Relaxed structures: Ta2O5

In Ta2O5, one Ta atom in 12 was replaced by Ce or Gd. All runs used one cell of 42 atoms, in which the atoms and the lattice relaxed.

Ta2O5 (C2/c), relaxed in PBEsol:
{"group": "C2/c", "cell": {"a": 12.818, "b": 4.868, "c": 5.525, "beta": 103.68}, "sites": [["O", "4e", 0, 0.103, 0.75], ["O", "8f", 0.1108, 0.4472, 0.4777], ["O", "8f", 0.2051, 0.0708, 0.128], ["Ta", "8f", 0.1406, 0.2454, 0.7676]]}

Ce substituting for Ta in Ta2O5 (C2/c), 1 in 12, spin-polarized, relaxed in PBEsol:
42
Lattice="-1.3474 -4.8699 5.4215 5.1024 2.4155 5.4373 -7.8738 2.4823 5.4126" pbc="T T T"
O -0.36 -0.475 1.401
Ta -2.8 1.233 3.961
O -1.013 0.569 4.125
Ta 0.773 1.251 4.182
O -3.77 -0.234 4.827
O 2.643 2.106 4.756
O 0.121 -2.238 5.31
O -2.848 -2.613 5.492
O -2.834 2.286 5.482
O 1.124 0.337 6.096
Ta -3.505 -1.131 6.705
Ta 2.977 1.239 6.698
O -1.664 -0.526 6.834
Ta 0.114 -1.22 6.863
Ta -6.446 1.3 6.884
O 1.996 -2.15 7.424
O -4.601 0.369 7.44
O 1.939 2.754 7.495
O -0.623 2.126 7.78
O -0.551 -2.723 7.993
O -7.064 -0.209 8.044
O -3.472 -2.172 8.238
O 3.008 0.227 8.238
O -3.523 2.677 8.232
O 0.574 -0.485 8.704
O -6.042 -2.77 8.827
O -6.111 2.179 8.828
Ta 2.315 -1.232 9.403
Ta -4.295 1.249 9.394
O -2.696 0.33 9.494
Ta -7.089 -1.236 9.581
Ce -0.7 1.112 9.594
O -5.301 -0.297 10.186
O -1.168 -2.05 10.663
O -1.444 2.814 10.748
O -4.25 2.245 10.962
O -6.712 -2.086 11.533
O -0.2 0.359 11.705
Ta -4.854 -1.163 12.109
O -3.07 -0.471 12.225
Ta -1.303 -1.218 12.336
O -3.771 0.524 14.908

Ce substituting for Ta in Ta2O5 (C2/c), 1 in 12, spin-polarized, relaxed in r2SCAN:
42
Lattice="-1.3579 -4.8738 5.4258 5.0946 2.4168 5.4293 -7.8888 2.4852 5.4292" pbc="T T T"
O -0.366 -0.483 1.399
Ta -2.804 1.236 3.976
O -1.017 0.577 4.131
Ta 0.77 1.264 4.167
O -3.769 -0.231 4.835
O 2.639 2.1 4.752
O 0.124 -2.227 5.293
O -2.853 -2.631 5.52
O -2.849 2.289 5.497
O 1.108 0.339 6.098
O -5.384 2.785 6.126
Ta -3.523 -1.138 6.722
Ta 2.961 1.233 6.715
O -1.675 -0.527 6.848
Ta 0.1 -1.224 6.857
Ta -6.468 1.296 6.887
O 1.991 -2.156 7.422
O -4.615 0.37 7.455
O 1.933 2.762 7.494
O -0.629 2.124 7.754
O -0.566 -2.743 7.973
O -7.086 -0.223 8.045
O -3.49 -2.157 8.261
O 2.994 0.242 8.26
O -3.526 2.688 8.265
O 0.561 -0.495 8.701
O -6.067 -2.773 8.835
O -6.134 2.178 8.842
Ta 2.294 -1.232 9.419
Ta -4.321 1.271 9.419
O -2.735 0.331 9.516
Ta -7.119 -1.241 9.582
Ce -0.733 1.113 9.57
O -5.326 -0.297 10.202
O -1.187 -2.03 10.642
O -1.464 2.823 10.743
O -4.279 2.229 11.001
O -0.221 0.364 11.701
Ta -4.878 -1.167 12.14
O -3.095 -0.474 12.237
Ta -1.326 -1.222 12.32
O -3.804 0.524 14.921
